Relaxed structures: TaRh2

In TaRh2, every Rh atom was replaced by Co, Ni or Ru. Each began in the structure of TaRh2, and the atoms and the lattice relaxed within its symmetry.

TaRh2 (Cmmm), relaxed in OFR2 (VASP):
{"group": "Cmmm", "cell": {"a": 3.895, "b": 11.942, "c": 3.802}, "sites": [["Rh", "2a", 0, 0, 0], ["Rh", "2c", 0, 0.5, 0.5], ["Rh", "4j", 0, 0.1667, 0.5], ["Ta", "4i", 0, 0.3454, 0]]}

TaRh2 (Cmmm), relaxed in HSE12 (our DFT code):
{"group": "Cmmm", "cell": {"a": 3.896, "b": 11.962, "c": 3.78}, "sites": [["Rh", "2a", 0, 0, 0], ["Rh", "2c", 0, 0.5, 0.5], ["Rh", "4j", 0, 0.1674, 0.5], ["Ta", "4i", 0, 0.3474, 0]]}

TaRh2 (Cmmm), relaxed in LDA (SIESTA):
{"group": "Cmmm", "cell": {"a": 3.863, "b": 11.85, "c": 3.778}, "sites": [["Rh", "2a", 0, 0, 0], ["Rh", "2c", 0, 0.5, 0.5], ["Rh", "4j", 0, 0.1667, 0.5], ["Ta", "4i", 0, 0.3449, 0]]}

TaCo2 (Cmmm), relaxed in HSE06 (our DFT code):
{"group": "Cmmm", "cell": {"a": 3.667, "b": 11.334, "c": 3.552}, "sites": [["Co", "2a", 0, 0, 0], ["Co", "2c", 0, 0.5, 0.5], ["Co", "4j", 0, 0.164, 0.5], ["Ta", "4i", 0, 0.3498, 0]]}

TaCo2 (Cmmm), relaxed in HSE12 (our DFT code):
{"group": "Cmmm", "cell": {"a": 3.682, "b": 11.262, "c": 3.552}, "sites": [["Co", "2a", 0, 0, 0], ["Co", "2c", 0, 0.5, 0.5], ["Co", "4j", 0, 0.1641, 0.5], ["Ta", "4i", 0, 0.3503, 0]]}

TaNi2 (Cmmm), relaxed in HSE06 (our DFT code):
{"group": "Cmmm", "cell": {"a": 3.651, "b": 11.485, "c": 3.671}, "sites": [["Ni", "2a", 0, 0, 0], ["Ni", "2c", 0, 0.5, 0.5], ["Ni", "4j", 0, 0.1685, 0.5], ["Ta", "4i", 0, 0.3434, 0]]}

TaNi2 (Cmmm), relaxed in HSE12 (our DFT code):
{"group": "Cmmm", "cell": {"a": 3.638, "b": 11.501, "c": 3.661}, "sites": [["Ni", "2a", 0, 0, 0], ["Ni", "2c", 0, 0.5, 0.5], ["Ni", "4j", 0, 0.1692, 0.5], ["Ta", "4i", 0, 0.3437, 0]]}

TaRu2 (Cmmm), relaxed in PBEsol (our DFT code):
{"group": "Cmmm", "cell": {"a": 3.886, "b": 12.013, "c": 3.788}, "sites": [["Ru", "2a", 0, 0, 0], ["Ru", "2c", 0, 0.5, 0.5], ["Ru", "4j", 0, 0.1638, 0.5], ["Ta", "4i", 0, 0.3456, 0]]}

TaRu2 (Cmmm), relaxed in OFR2 (VASP):
{"group": "Cmmm", "cell": {"a": 3.896, "b": 12.053, "c": 3.786}, "sites": [["Ru", "2a", 0, 0, 0], ["Ru", "2c", 0, 0.5, 0.5], ["Ru", "4j", 0, 0.1638, 0.5], ["Ta", "4i", 0, 0.3456, 0]]}

TaRu2 (Cmmm), relaxed in HSE06 (our DFT code):
{"group": "Cmmm", "cell": {"a": 3.915, "b": 12.166, "c": 3.728}, "sites": [["Ru", "2a", 0, 0, 0], ["Ru", "2c", 0, 0.5, 0.5], ["Ru", "4j", 0, 0.1637, 0.5], ["Ta", "4i", 0, 0.3473, 0]]}

TaRu2 (Cmmm), relaxed in HSE12 (our DFT code):
{"group": "Cmmm", "cell": {"a": 3.93, "b": 12.154, "c": 3.707}, "sites": [["Ru", "2a", 0, 0, 0], ["Ru", "2c", 0, 0.5, 0.5], ["Ru", "4j", 0, 0.1636, 0.5], ["Ta", "4i", 0, 0.3478, 0]]}

TaRu2 (Cmmm), relaxed in LDA (SIESTA):
{"group": "Cmmm", "cell": {"a": 3.863, "b": 11.951, "c": 3.764}, "sites": [["Ru", "2a", 0, 0, 0], ["Ru", "2c", 0, 0.5, 0.5], ["Ru", "4j", 0, 0.1642, 0.5], ["Ta", "4i", 0, 0.3453, 0]]}

TaNi2 (Cmmm), held on the lattice of TaRh2, relaxed in r2SCAN (our DFT code):
{"group": "Cmmm", "cell": {"a": 3.912, "b": 11.994, "c": 3.808}, "sites": [["Ni", "2a", 0, 0, 0], ["Ni", "2c", 0, 0.5, 0.5], ["Ni", "4j", 0, 0.1728, 0.5], ["Ta", "4i", 0, 0.3432, 0]]}

TaNi2 (Cmmm), held on the lattice of TaRh2, relaxed in PBEsol (our DFT code):
{"group": "Cmmm", "cell": {"a": 3.889, "b": 11.924, "c": 3.798}, "sites": [["Ni", "2a", 0, 0, 0], ["Ni", "2c", 0, 0.5, 0.5], ["Ni", "4j", 0, 0.1721, 0.5], ["Ta", "4i", 0, 0.3429, 0]]}

TaNi2 (Cmmm), held on the lattice of TaRh2, relaxed in HSE06 (our DFT code):
{"group": "Cmmm", "cell": {"a": 3.9, "b": 11.974, "c": 3.788}, "sites": [["Ni", "2a", 0, 0, 0], ["Ni", "2c", 0, 0.5, 0.5], ["Ni", "4j", 0, 0.1771, 0.5], ["Ta", "4i", 0, 0.3434, 0]]}

TaNi2 (Cmmm), held on the lattice of TaRh2, relaxed in HSE12 (our DFT code):
{"group": "Cmmm", "cell": {"a": 3.896, "b": 11.962, "c": 3.78}, "sites": [["Ni", "2a", 0, 0, 0], ["Ni", "2c", 0, 0.5, 0.5], ["Ni", "4j", 0, 0.1784, 0.5], ["Ta", "4i", 0, 0.3442, 0]]}
